Magnetic moments of Gd3Hf2AuBi3 (P63/mcm)

The starting structure is that of Hf5CuSb3 (P63/mcm), with the Hf on one of its sites replaced by Gd, Cu replaced by Au, and Sb replaced by Bi.

Method
VASP relaxed the atoms and the lattice in PBE+U, with PBE PAW potentials (Gd, Hf_pv, Au, Bi), a 520 eV cutoff, Gaussian smearing of 0.1 eV, U = 6 eV on Gd f and 3×3×4 k-points along the computed cell's own vectors. The spins are collinear and spin–orbit coupling is left out, so no moment has an orbital part. An atom's moment is the part within a sphere round it, so the atoms' moments needn't add up to the cell's. In a test, a search of spin orders like the one below ended with antiparallel spins for three in four known antiferromagnets, and with parallel ones for seven in eight ferromagnets.

Computing times, on virtual CPUs of a shared server
Method | k-points | Work | Runs | Total CPU time
PBE+U (VASP) | 3×3×4 | 1 cell of 18 atoms, relaxed | 4 | 6.1 h
A total includes any relaxation, mostly from another method's geometry, and further runs for band edges, spin states, other properties or references, whose cells and meshes can differ.

The PBE+U formation energy is against the pure elements, each relaxed by the same method, and has no fitted corrections. In a test on known compounds, such values lay typically 0.05 eV per atom from measured enthalpies, and over 0.18 in one case of ten. It doesn't show whether the crystal is stable against other compounds.

Structure
The crystal is hexagonal, P63/mcm (No. 193), with a = 9.325 Å, c = 6.216 Å. These and the sites are of the conventional cell, and the computed one has 18 atoms.

Element | Site | Position | Spin moment in PBE+U (μB)
Gd | 6g | 0, 0.7273, 1/4 | 6.98
Hf | 4d | 1/3, 2/3, 0 | 0.02
Au | 2b | 0, 0, 0 | 0.03
Bi | 6g | 0, 0.3871, 1/4 | −0.04

Results
Property | Method and value
Net spin moment of the 18-atom cell | PBE+U gives 44.47 μB
Formation energy | PBE+U gives −0.522 eV/atom
Volume | PBE+U gives 26.01 Å³ per atom

In PBE+U the state given has parallel spins, and no gap or one of under 0.1 eV. Its spins started with sizes of 7 μB on Gd. The crystal was first relaxed from a start with parallel spins, and two other patterns of signs were then tried at that geometry. The first state is the one given. The nearest other had antiparallel spins that don't cancel, with a net moment of 29.48 μB for this cell, and lay 3 meV per atom of Gd above it. So small a difference leaves the true order open. The relaxation kept the symmetry of the atoms and their starting spins. Any distortions of under 0.02 Å were then averaged out.